Relaxed structures: Ta3MoO8

In Ta3MoO8 at 20 GPa, every O atom was replaced by S or Se. Each began in the structure of Ta3MoO8, and the atoms and the lattice relaxed at 20 GPa within its symmetry.

Ta3MoO8 (Immm), at 20 GPa, spin-polarized, relaxed in r2SCAN (VASP) (doubtful):
{"group": "Immm", "cell": {"a": 5.698, "b": 6.808, "c": 6.812}, "sites": [["Mo", "2c", 0, 0, 0.5], ["O", "4i", 0, 0, 0.2072], ["O", "4j", 0, 0.5, 0.2887], ["O", "8n", 0.2427, 0.2868, 0], ["Ta", "2d", 0, 0.5, 0], ["Ta", "4e", 0.2463, 0, 0]]}

Ta3MoS8 (Immm), at 20 GPa, relaxed in PBEsol (Quantum ESPRESSO):
{"group": "Immm", "cell": {"a": 6.216, "b": 8.11, "c": 8.125}, "sites": [["Mo", "2d", 0, 0.5, 0], ["S", "4g", 0, 0.2167, 0], ["S", "4h", 0, 0.2877, 0.5], ["S", "8m", 0.2473, 0.5, 0.2118], ["Ta", "2c", 0, 0, 0.5], ["Ta", "4e", 0.2465, 0, 0]]}

Ta3MoSe8 (Immm), at 20 GPa, relaxed in PBEsol (Quantum ESPRESSO):
{"group": "Immm", "cell": {"a": 6.345, "b": 8.524, "c": 8.542}, "sites": [["Mo", "2d", 0, 0.5, 0], ["Se", "4g", 0, 0.2194, 0], ["Se", "4h", 0, 0.2844, 0.5], ["Se", "8m", 0.2483, 0.5, 0.2149], ["Ta", "2c", 0, 0, 0.5], ["Ta", "4e", 0.2468, 0, 0]]}

Ta3MoSe8 (Immm), at 20 GPa, relaxed in r2SCAN (VASP):
{"group": "Immm", "cell": {"a": 6.521, "b": 8.526, "c": 8.546}, "sites": [["Mo", "2d", 0, 0.5, 0], ["Se", "4g", 0, 0.217, 0], ["Se", "4h", 0, 0.2879, 0.5], ["Se", "8m", 0.2487, 0.5, 0.2123], ["Ta", "2c", 0, 0, 0.5], ["Ta", "4e", 0.2448, 0, 0]]}
